Relaxed structures: AlP

The amount of Te in AlP was varied, by putting it in place of one Al atom in cells of 54, 32 and 16 atoms. In each cell the atoms and the lattice relaxed.

Te substituting for Al in AlP (F-43m), 3.7% Te, spin-polarized, relaxed in r2SCAN (our DFT code):
{"group": "F-43m", "cell": {"a": 16.511}, "sites": [["Al", "16e", 0.1665, 0.1665, 0.3335], ["Al", "16e", 0.1667, 0.1667, 0.6667], ["Al", "24f", 0, 0, 0.3335], ["Al", "48h", 0.0011, 0.1688, 0.8312], ["P", "4d", 0.25, 0.25, 0.75], ["P", "16e", 0.0833, 0.0833, 0.4167], ["P", "16e", 0.0935, 0.0935, 0.0935], ["P", "24g", 0.0837, 0.25, 0.25], ["P", "48h", 0.0833, 0.0833, 0.7498], ["Te", "4a", 0, 0, 0]]}

Te substituting for Al in AlP (F-43m), 3.7% Te, spin-polarized, relaxed in PBEsol (Quantum ESPRESSO):
{"group": "F-43m", "cell": {"a": 16.47}, "sites": [["Al", "16e", 0.1665, 0.1665, 0.3335], ["Al", "16e", 0.1667, 0.1667, 0.6667], ["Al", "24f", 0, 0, 0.3336], ["Al", "48h", 0.0014, 0.1688, 0.8312], ["P", "4d", 0.25, 0.25, 0.75], ["P", "16e", 0.0833, 0.0833, 0.4167], ["P", "16e", 0.0933, 0.0933, 0.0933], ["P", "24g", 0.0838, 0.25, 0.25], ["P", "48h", 0.0833, 0.0833, 0.7497], ["Te", "4a", 0, 0, 0]]}

Te substituting for Al in AlP (F-43m), 6.25% Te, spin-polarized, relaxed in r2SCAN (our DFT code):
{"group": "I-43m", "cell": {"a": 11.048}, "sites": [["Al", "6b", 0, 0, 0.5], ["Al", "24g", 0.0009, 0.2541, 0.7459], ["P", "8c", 0.1414, 0.1414, 0.1414], ["P", "24g", 0.1231, 0.1231, 0.6255], ["Te", "2a", 0, 0, 0]]}

Te substituting for Al in AlP (F-43m), 6.25% Te, spin-polarized, relaxed in PBEsol (Quantum ESPRESSO):
{"group": "I-43m", "cell": {"a": 11.017}, "sites": [["Al", "6b", 0, 0, 0.5], ["Al", "24g", 0.0015, 0.2541, 0.7459], ["P", "8c", 0.141, 0.141, 0.141], ["P", "24g", 0.1233, 0.1233, 0.6253], ["Te", "2a", 0, 0, 0]]}

Te substituting for Al in AlP (F-43m), 12.5% Te, relaxed in r2SCAN (our DFT code):
{"group": "F-43m", "cell": {"a": 11.121}, "sites": [["Al", "4b", 0, 0, 0.5], ["Al", "24g", 0.0028, 0.25, 0.75], ["P", "16e", 0.1246, 0.1246, 0.6246], ["P", "16e", 0.1384, 0.1384, 0.1384], ["Te", "4a", 0, 0, 0]]}

Te substituting for Al in AlP (F-43m), 12.5% Te, relaxed in PBEsol (Quantum ESPRESSO):
{"group": "F-43m", "cell": {"a": 11.08}, "sites": [["Al", "4b", 0, 0, 0.5], ["Al", "24g", 0.0037, 0.25, 0.75], ["P", "16e", 0.1244, 0.1244, 0.6244], ["P", "16e", 0.1384, 0.1384, 0.1384], ["Te", "4a", 0, 0, 0]]}

Te substituting for Al in AlP (F-43m), 12.5% Te, relaxed in LDA (CP2K):
{"group": "F-43m", "cell": {"a": 11.011}, "sites": [["Al", "4b", 0, 0, 0.5], ["Al", "24g", 0.0035, 0.25, 0.75], ["P", "16e", 0.1244, 0.1244, 0.6244], ["P", "16e", 0.1389, 0.1389, 0.1389], ["Te", "4a", 0, 0, 0]]}
